Relaxed structures: Ti3GeO8

In Ti3GeO8, every Ti atom was replaced by Si, Zr, Sn or Hf. Each began in the structure of Ti3GeO8, and the atoms and the lattice relaxed within its symmetry.

Si3GeO8 (Cm), relaxed in PBEsol (VASP):
{"group": "Cm", "cell": {"a": 9.346, "b": 3.555, "c": 7.109, "beta": 112.24}, "sites": [["Ge", "2a", 0.2476, 0.5, 0.626], ["O", "2a", 0.0293, 0.5, 0.5148], ["O", "2a", 0.0474, 0.5, 0.0233], ["O", "2a", 0.1973, 0, 0.5989], ["O", "2a", 0.2092, 0, 0.1039], ["O", "2a", 0.2935, 0.5, 0.3898], ["O", "2a", 0.2995, 0.5, 0.9069], ["O", "2a", 0.46, 0.5, 0.2296], ["O", "2a", 0.4634, 0.5, 0.732], ["Si", "2a", 0.0051, 0, 0.0039], ["Si", "2a", 0.2528, 0.5, 0.1253], ["Si", "2a", 0.495, 0.5, 0.4958]]}

Sn3GeO8 (Cm), relaxed in PBEsol (VASP):
{"group": "Cm", "cell": {"a": 10.703, "b": 3.962, "c": 7.877, "beta": 111.27}, "sites": [["Ge", "2a", 0.2549, 0.5, 0.6245], ["O", "2a", 0.0387, 0.5, 0.0213], ["O", "2a", 0.0655, 0.5, 0.5299], ["O", "2a", 0.2002, 0, 0.1011], ["O", "2a", 0.2177, 0, 0.6076], ["O", "2a", 0.2853, 0.5, 0.8826], ["O", "2a", 0.2953, 0.5, 0.4081], ["O", "2a", 0.446, 0.5, 0.721], ["O", "2a", 0.4502, 0.5, 0.227], ["Sn", "2a", 0.0093, 0, 0.5057], ["Sn", "2a", 0.2451, 0.5, 0.1273], ["Sn", "2a", 0.4918, 0.5, 0.9938]]}

Hf3GeO8 (Cm), relaxed in PBEsol (VASP):
{"group": "Cm", "cell": {"a": 10.987, "b": 3.916, "c": 7.759, "beta": 110.85}, "sites": [["Ge", "2a", 0.2434, 0, 0.3751], ["Hf", "2a", 0.0071, 0, 0.0031], ["Hf", "2a", 0.2557, 0, 0.8752], ["Hf", "2a", 0.4898, 0.5, 0.4939], ["O", "2a", 0.0531, 0, 0.7723], ["O", "2a", 0.0553, 0, 0.2807], ["O", "2a", 0.2066, 0, 0.5948], ["O", "2a", 0.2126, 0, 0.1161], ["O", "2a", 0.2839, 0.5, 0.393], ["O", "2a", 0.303, 0.5, 0.9063], ["O", "2a", 0.4301, 0, 0.467], ["O", "2a", 0.4596, 0, 0.9723]]}

Sn3GeO8 (Cm), held on the lattice of Ti3GeO8, relaxed in PBEsol (VASP):
{"group": "Cm", "cell": {"a": 10.334, "b": 3.743, "c": 7.467, "beta": 111.32}, "sites": [["Ge", "2a", 0.2445, 0, 0.376], ["O", "2a", 0.0471, 0, 0.7691], ["O", "2a", 0.0503, 0, 0.2767], ["O", "2a", 0.2082, 0, 0.594], ["O", "2a", 0.2215, 0, 0.122], ["O", "2a", 0.2746, 0.5, 0.3899], ["O", "2a", 0.2977, 0.5, 0.9098], ["O", "2a", 0.4365, 0, 0.474], ["O", "2a", 0.4655, 0, 0.9684], ["Sn", "2a", 0.0101, 0, 0.005], ["Sn", "2a", 0.2549, 0, 0.8733], ["Sn", "2a", 0.489, 0.5, 0.4917]]}
